Monoclinic Ca3Sn2PbSe6 from first principles

Ca3Sn2PbSe6 was modelled from SrPbSe2 (P4/mmm) by replacing Sr by Ca, then replacing 66.7% of the Pb by Sn in an ordered pattern.

Structure relaxed by r2SCAN in our DFT code. Also run on that structure: the hybrid HSE06 (VASP). Relaxed separately: PBEsol (our DFT code).

Computing times, on virtual CPUs of a shared AMD EPYC server
Method | k-points | One run
r2SCAN (our DFT code) | 5×5×3 | 2.1 min on 1 CPU
r2SCAN (VASP) | 5×5×3 | not given
PBEsol (our DFT code) | 5×5×3 | 89 s on 1 CPU
MS-PBEl (VASP) | 5×5×3 | not given
r2SCAN+SOC (our DFT code) | 5×5×3 | 79 s on 4 CPUs
PBEsol0 (VASP) | 3×3×2 | not given
HSE06 (VASP) | 3×3×2 | not given
One run is the wall time to compute the 12-atom cell from scratch, at fixed geometry with those k-points, plus any analysis of its bands, orbitals and charges, which differs between methods.

Spin-orbit coupling is left out of the properties listed below, though the crystal holds Pb.

The crystal is monoclinic (C2/m). Its primitive cell in fractional coordinates:
a, b, c = 6.009, 7.367, 8.512 Å; α, β, γ = 73.21°, 90°, 114.07°
Se 0.8311 0.6622 0.8384
Se 0.1689 0.3378 0.1616
Se 0.5 0 0.5
Se 0.8308 0.6615 0.331
Se 0.1692 0.3385 0.669
Se 0.5 0 0
Ca 0 0 0
Ca 0.3331 0.6663 0.3329
Ca 0.6669 0.3337 0.6671
Sn 0.6658 0.3316 0.1663
Sn 0.3342 0.6684 0.8337
Pb 0 0 0.5

Property | Method and value
Band gap (eV) | r2SCAN gives 0.20, HSE06 gives 0.29, PBEsol gives 0.00
Formation energy (eV/atom) | r2SCAN gives −1.407, PBEsol gives −1.260
Volume per atom (Å³) | r2SCAN gives 27.20, PBEsol gives 26.30
Bulk modulus (GPa) | PBEsol gives 54
Shear modulus (GPa) | PBEsol gives 30
Debye temperature from elasticity (K) | PBEsol gives 259

The r2SCAN gap is so narrow that the bands may be crossed or inverted.

At 0 K, PBEsol finds no imaginary vibration at the zone centre, though the machine-learned potential PET-MAD-S 1.6 finds it unstable, with imaginary vibration at the zone centre (down to 47i cm⁻¹).